Relaxed structures: La2Rh4AgAs3

In La2Rh4AgAs3, one Rh atom in 12 (site 2 of 3) was replaced by Cu, Pd or Pt. All runs used one cell of 30 atoms, in which the atoms and the lattice relaxed.

La2Rh4AgAs3 (C222), relaxed in r2SCAN:
{"group": "C222", "cell": {"a": 5.952, "b": 5.954, "c": 10.611}, "sites": [["Ag", "2c", 0, 0.5, 0.5], ["As", "2d", 0, 0, 0.5], ["As", "4k", 0.25, 0.25, 0.8705], ["La", "4k", 0.25, 0.25, 0.2556], ["Rh", "2a", 0, 0, 0], ["Rh", "2b", 0, 0.5, 0], ["Rh", "4k", 0.25, 0.25, 0.6471]]}

La2Rh4AgAs3 (C222), relaxed in PBEsol:
{"group": "C222", "cell": {"a": 5.888, "b": 5.89, "c": 10.564}, "sites": [["Ag", "2c", 0, 0.5, 0.5], ["As", "2d", 0, 0, 0.5], ["As", "4k", 0.25, 0.25, 0.8704], ["La", "4k", 0.25, 0.25, 0.2559], ["Rh", "2a", 0, 0, 0], ["Rh", "2b", 0, 0.5, 0], ["Rh", "4k", 0.25, 0.25, 0.647]]}

La2Rh4AgAs3 (C222), relaxed in HSE06:
{"group": "C222", "cell": {"a": 5.908, "b": 5.911, "c": 10.615}, "sites": [["Ag", "2c", 0, 0.5, 0.5], ["As", "2d", 0, 0, 0.5], ["As", "4k", 0.25, 0.25, 0.8702], ["La", "4k", 0.25, 0.25, 0.255], ["Rh", "2a", 0, 0, 0], ["Rh", "2b", 0, 0.5, 0], ["Rh", "4k", 0.25, 0.25, 0.6483]]}

Cu substituting for Rh (site 2 of 3) in La2Rh4AgAs3 (C222), 1 in 12, relaxed in r2SCAN:
{"group": "C222", "cell": {"a": 5.977, "b": 18.242, "c": 10.378}, "sites": [["Ag", "2c", 0, 0.5, 0.5], ["Ag", "4h", 0, 0.165, 0.5], ["As", "2d", 0, 0, 0.5], ["As", "4h", 0, 0.3343, 0.5], ["As", "4k", 0.25, 0.25, 0.1321], ["As", "8l", 0.2425, 0.4167, 0.874], ["Cu", "2b", 0, 0.5, 0], ["La", "4k", 0.25, 0.25, 0.7446], ["La", "8l", 0.2477, 0.0824, 0.2521], ["Rh", "2a", 0, 0, 0], ["Rh", "4g", 0, 0.1636, 0], ["Rh", "4g", 0, 0.3263, 0], ["Rh", "4k", 0.25, 0.25, 0.3608], ["Rh", "8l", 0.2496, 0.4171, 0.6442]]}

Cu substituting for Rh (site 2 of 3) in La2Rh4AgAs3 (C222), 1 in 12, relaxed in PBEsol:
{"group": "C222", "cell": {"a": 5.91, "b": 18.041, "c": 10.336}, "sites": [["Ag", "2c", 0, 0.5, 0.5], ["Ag", "4h", 0, 0.1648, 0.5], ["As", "2d", 0, 0, 0.5], ["As", "4h", 0, 0.3344, 0.5], ["As", "4k", 0.25, 0.25, 0.1323], ["As", "8l", 0.2424, 0.4168, 0.874], ["Cu", "2b", 0, 0.5, 0], ["La", "4k", 0.25, 0.25, 0.7441], ["La", "8l", 0.2478, 0.0823, 0.2525], ["Rh", "2a", 0, 0, 0], ["Rh", "4g", 0, 0.1641, 0], ["Rh", "4g", 0, 0.327, 0], ["Rh", "4k", 0.25, 0.25, 0.3608], ["Rh", "8l", 0.2495, 0.4171, 0.6447]]}

Cu substituting for Rh (site 2 of 3) in La2Rh4AgAs3 (C222), 1 in 12, relaxed in HSE06:
{"group": "C222", "cell": {"a": 5.936, "b": 18.099, "c": 10.398}, "sites": [["Ag", "2c", 0, 0.5, 0.5], ["Ag", "4h", 0, 0.1659, 0.5], ["As", "2d", 0, 0, 0.5], ["As", "4h", 0, 0.3339, 0.5], ["As", "4k", 0.25, 0.25, 0.131], ["As", "8l", 0.2467, 0.4161, 0.8717], ["Cu", "2b", 0, 0.5, 0], ["La", "4k", 0.25, 0.25, 0.7453], ["La", "8l", 0.2478, 0.0826, 0.2527], ["Rh", "2a", 0, 0, 0], ["Rh", "4g", 0, 0.1635, 0], ["Rh", "4g", 0, 0.3276, 0], ["Rh", "4k", 0.25, 0.25, 0.3579], ["Rh", "8l", 0.2498, 0.4168, 0.644]]}

Pd substituting for Rh (site 2 of 3) in La2Rh4AgAs3 (C222), 1 in 12, relaxed in r2SCAN:
{"group": "C222", "cell": {"a": 5.991, "b": 18.032, "c": 10.506}, "sites": [["Ag", "2c", 0, 0.5, 0.5], ["Ag", "4h", 0, 0.1672, 0.5], ["As", "2d", 0, 0, 0.5], ["As", "4h", 0, 0.3333, 0.5], ["As", "4k", 0.25, 0.25, 0.1296], ["As", "8l", 0.2453, 0.0846, 0.8686], ["La", "4k", 0.25, 0.25, 0.7454], ["La", "8l", 0.2493, 0.4165, 0.2548], ["Pd", "2b", 0, 0.5, 0], ["Rh", "2a", 0, 0, 0], ["Rh", "4g", 0, 0.1653, 0], ["Rh", "4g", 0, 0.3312, 0], ["Rh", "4k", 0.25, 0.25, 0.3551], ["Rh", "8l", 0.2495, 0.0833, 0.6428]]}

Pd substituting for Rh (site 2 of 3) in La2Rh4AgAs3 (C222), 1 in 12, relaxed in PBEsol:
{"group": "C222", "cell": {"a": 5.924, "b": 17.775, "c": 10.491}, "sites": [["Ag", "2c", 0, 0.5, 0.5], ["Ag", "4h", 0, 0.1676, 0.5], ["As", "2d", 0, 0, 0.5], ["As", "4h", 0, 0.3331, 0.5], ["As", "4k", 0.25, 0.25, 0.1293], ["As", "8l", 0.2451, 0.0844, 0.8682], ["La", "4k", 0.25, 0.25, 0.7453], ["La", "8l", 0.2492, 0.4163, 0.2556], ["Pd", "2b", 0, 0.5, 0], ["Rh", "2a", 0, 0, 0], ["Rh", "4g", 0, 0.1658, 0], ["Rh", "4g", 0, 0.3323, 0], ["Rh", "4k", 0.25, 0.25, 0.3541], ["Rh", "8l", 0.2492, 0.0834, 0.6432]]}

Pd substituting for Rh (site 2 of 3) in La2Rh4AgAs3 (C222), 1 in 12, relaxed in HSE06:
{"group": "C222", "cell": {"a": 5.961, "b": 17.865, "c": 10.51}, "sites": [["Ag", "2c", 0, 0.5, 0.5], ["Ag", "4h", 0, 0.1684, 0.5], ["As", "2d", 0, 0, 0.5], ["As", "4h", 0, 0.3331, 0.5], ["As", "4k", 0.25, 0.25, 0.1288], ["As", "8l", 0.2429, 0.084, 0.8673], ["La", "4k", 0.25, 0.25, 0.7473], ["La", "8l", 0.2491, 0.4162, 0.2547], ["Pd", "2b", 0, 0.5, 0], ["Rh", "2a", 0, 0, 0], ["Rh", "4g", 0, 0.1655, 0], ["Rh", "4g", 0, 0.3319, 0], ["Rh", "4k", 0.25, 0.25, 0.3523], ["Rh", "8l", 0.249, 0.0836, 0.6428]]}

Pt substituting for Rh (site 2 of 3) in La2Rh4AgAs3 (C222), 1 in 12, relaxed in r2SCAN:
{"group": "C222", "cell": {"a": 5.99, "b": 17.888, "c": 10.574}, "sites": [["Ag", "2c", 0, 0.5, 0.5], ["Ag", "4h", 0, 0.1674, 0.5], ["As", "2d", 0, 0, 0.5], ["As", "4h", 0, 0.3332, 0.5], ["As", "4k", 0.25, 0.25, 0.1296], ["As", "8l", 0.2432, 0.0847, 0.8677], ["La", "4k", 0.25, 0.25, 0.7451], ["La", "8l", 0.2477, 0.4166, 0.2548], ["Pt", "2b", 0, 0.5, 0], ["Rh", "2a", 0, 0, 0], ["Rh", "4g", 0, 0.1671, 0], ["Rh", "4g", 0, 0.3337, 0], ["Rh", "4k", 0.25, 0.25, 0.3535], ["Rh", "8l", 0.2492, 0.0834, 0.644]]}

Pt substituting for Rh (site 2 of 3) in La2Rh4AgAs3 (C222), 1 in 12, relaxed in PBEsol:
{"group": "C222", "cell": {"a": 5.912, "b": 17.692, "c": 10.551}, "sites": [["Ag", "2c", 0, 0.5, 0.5], ["Ag", "4h", 0, 0.1676, 0.5], ["As", "2d", 0, 0, 0.5], ["As", "4h", 0, 0.3331, 0.5], ["As", "4k", 0.25, 0.25, 0.1296], ["As", "8l", 0.2431, 0.0848, 0.8674], ["La", "4k", 0.25, 0.25, 0.7449], ["La", "8l", 0.2478, 0.4166, 0.2554], ["Pt", "2b", 0, 0.5, 0], ["Rh", "2a", 0, 0, 0], ["Rh", "4g", 0, 0.1671, 0], ["Rh", "4g", 0, 0.334, 0], ["Rh", "4k", 0.25, 0.25, 0.353], ["Rh", "8l", 0.249, 0.0834, 0.6442]]}

Pt substituting for Rh (site 2 of 3) in La2Rh4AgAs3 (C222), 1 in 12, relaxed in HSE06:
{"group": "C222", "cell": {"a": 5.938, "b": 17.774, "c": 10.589}, "sites": [["Ag", "2c", 0, 0.5, 0.5], ["Ag", "4h", 0, 0.1681, 0.5], ["As", "2d", 0, 0, 0.5], ["As", "4h", 0, 0.3332, 0.5], ["As", "4k", 0.25, 0.25, 0.1295], ["As", "8l", 0.2428, 0.0845, 0.8667], ["La", "4k", 0.25, 0.25, 0.7466], ["La", "8l", 0.2479, 0.4164, 0.2544], ["Pt", "2b", 0, 0.5, 0], ["Rh", "2a", 0, 0, 0], ["Rh", "4g", 0, 0.1668, 0], ["Rh", "4g", 0, 0.3337, 0], ["Rh", "4k", 0.25, 0.25, 0.3515], ["Rh", "8l", 0.2486, 0.0835, 0.6445]]}
